Relaxed structures: RuMo2Si6

In RuMo2Si6, every Mo atom was replaced by Ni or Ir. Each began in the structure of RuMo2Si6, and the atoms and the lattice relaxed within its symmetry.

RuIr2Si6 (P-3m1), relaxed in PBEsol (VASP):
{"group": "P-3m1", "cell": {"a": 3.987, "c": 9.896}, "sites": [["Ir", "2d", "1/3", "2/3", 0.3348], ["Ru", "1a", 0, 0, 0], ["Si", "2c", 0, 0, 0.2453], ["Si", "2d", "1/3", "2/3", 0.0842], ["Si", "2d", "1/3", "2/3", 0.5824]]}

RuNi2Si6 (P-3m1), held on the lattice of RuMo2Si6, relaxed in r2SCAN (VASP):
{"group": "P-3m1", "cell": {"a": 3.66, "c": 11.876}, "sites": [["Ni", "2d", "1/3", "2/3", 0.3152], ["Ru", "1a", 0, 0, 0], ["Si", "2c", 0, 0, 0.2236], ["Si", "2d", "1/3", "2/3", 0.108], ["Si", "2d", "1/3", "2/3", 0.5462]]}

RuNi2Si6 (P-3m1), held on the lattice of RuMo2Si6, relaxed in PBEsol (VASP):
{"group": "P-3m1", "cell": {"a": 3.648, "c": 11.832}, "sites": [["Ni", "2d", "1/3", "2/3", 0.3328], ["Ru", "1a", 0, 0, 0], ["Si", "2c", 0, 0, 0.2335], ["Si", "2d", "1/3", "2/3", 0.1102], ["Si", "2d", "1/3", "2/3", 0.5591]]}
